Relaxed structures: Na3N

One point defect at a time was put into Na3N: N vacancy; Na vacancy. The perfect cell has 32 atoms. Its lattice was held, and the atoms relaxed.

Na3N (Pm-3m), relaxed in MS0 (VASP):
{"group": "Pm-3m", "cell": {"a": 4.684}, "sites": [["N", "1b", 0.5, 0.5, 0.5], ["Na", "3c", 0, 0.5, 0.5]]}

A neutral N vacancy in Na3N (Pm-3m), 32-atom cell, relaxed in r2SCAN (VASP):
{"group": "Pm-3m", "cell": {"a": 9.41}, "sites": [["N", "1b", 0.5, 0.5, 0.5], ["N", "3c", 0, 0.5, 0.5], ["N", "3d", 0, 0, 0.5], ["Na", "6e", 0, 0, 0.2618], ["Na", "6f", 0.2504, 0.5, 0.5], ["Na", "12h", 0, 0.251, 0.5]]}

A neutral N vacancy in Na3N (Pm-3m), 32-atom cell, relaxed in PBEsol (Quantum ESPRESSO):
{"group": "Pm-3m", "cell": {"a": 9.421}, "sites": [["N", "1b", 0.5, 0.5, 0.5], ["N", "3c", 0, 0.5, 0.5], ["N", "3d", 0, 0, 0.5], ["Na", "6e", 0, 0, 0.2612], ["Na", "6f", 0.2506, 0.5, 0.5], ["Na", "12h", 0, 0.2516, 0.5]]}

A neutral N vacancy in Na3N (Pm-3m), 32-atom cell, relaxed in MS0 (VASP):
{"group": "Pm-3m", "cell": {"a": 9.368}, "sites": [["N", "1b", 0.5, 0.5, 0.5], ["N", "3c", 0, 0.5, 0.5], ["N", "3d", 0, 0, 0.5], ["Na", "6e", 0, 0, 0.2607], ["Na", "6f", 0.2504, 0.5, 0.5], ["Na", "12h", 0, 0.2508, 0.5]]}

A neutral N vacancy in Na3N (Pm-3m), 32-atom cell, relaxed in LDA (SIESTA):
{"group": "Pm-3m", "cell": {"a": 9.252}, "sites": [["N", "1b", 0.5, 0.5, 0.5], ["N", "3c", 0, 0.5, 0.5], ["N", "3d", 0, 0, 0.5], ["Na", "6e", 0, 0, 0.2595], ["Na", "6f", 0.2505, 0.5, 0.5], ["Na", "12h", 0, 0.2514, 0.5]]}

A neutral Na vacancy in Na3N (Pm-3m), 32-atom cell, relaxed in r2SCAN (VASP):
{"group": "P4/mmm", "cell": {"a": 9.41, "c": 9.41}, "sites": [["N", "2g", 0, 0, 0.2623], ["N", "2h", 0.5, 0.5, 0.2502], ["N", "4i", 0, 0.5, 0.2478], ["Na", "1b", 0, 0, 0.5], ["Na", "1c", 0.5, 0.5, 0], ["Na", "1d", 0.5, 0.5, 0.5], ["Na", "2e", 0, 0.5, 0.5], ["Na", "2f", 0, 0.5, 0], ["Na", "8s", 0, 0.2466, 0.2343], ["Na", "8t", 0.2498, 0.5, 0.2506]]}

A neutral Na vacancy in Na3N (Pm-3m), 32-atom cell, relaxed in PBEsol (Quantum ESPRESSO):
{"group": "P4/mmm", "cell": {"a": 9.421, "c": 9.421}, "sites": [["N", "2g", 0, 0, 0.2617], ["N", "2h", 0.5, 0.5, 0.2503], ["N", "4i", 0, 0.5, 0.2481], ["Na", "1b", 0, 0, 0.5], ["Na", "1c", 0.5, 0.5, 0], ["Na", "1d", 0.5, 0.5, 0.5], ["Na", "2e", 0, 0.5, 0.5], ["Na", "2f", 0, 0.5, 0], ["Na", "8s", 0, 0.2466, 0.2356], ["Na", "8t", 0.2497, 0.5, 0.2511]]}

A neutral Na vacancy in Na3N (Pm-3m), 32-atom cell, relaxed in LDA (SIESTA):
{"group": "P4/mmm", "cell": {"a": 9.252, "c": 9.252}, "sites": [["N", "2g", 0, 0, 0.26], ["N", "2h", 0.5, 0.5, 0.2504], ["N", "4i", 0, 0.5, 0.2482], ["Na", "1b", 0, 0, 0.5], ["Na", "1c", 0.5, 0.5, 0], ["Na", "1d", 0.5, 0.5, 0.5], ["Na", "2e", 0, 0.5, 0.5], ["Na", "2f", 0, 0.5, 0], ["Na", "8s", 0, 0.2468, 0.2343], ["Na", "8t", 0.2497, 0.5, 0.2513]]}
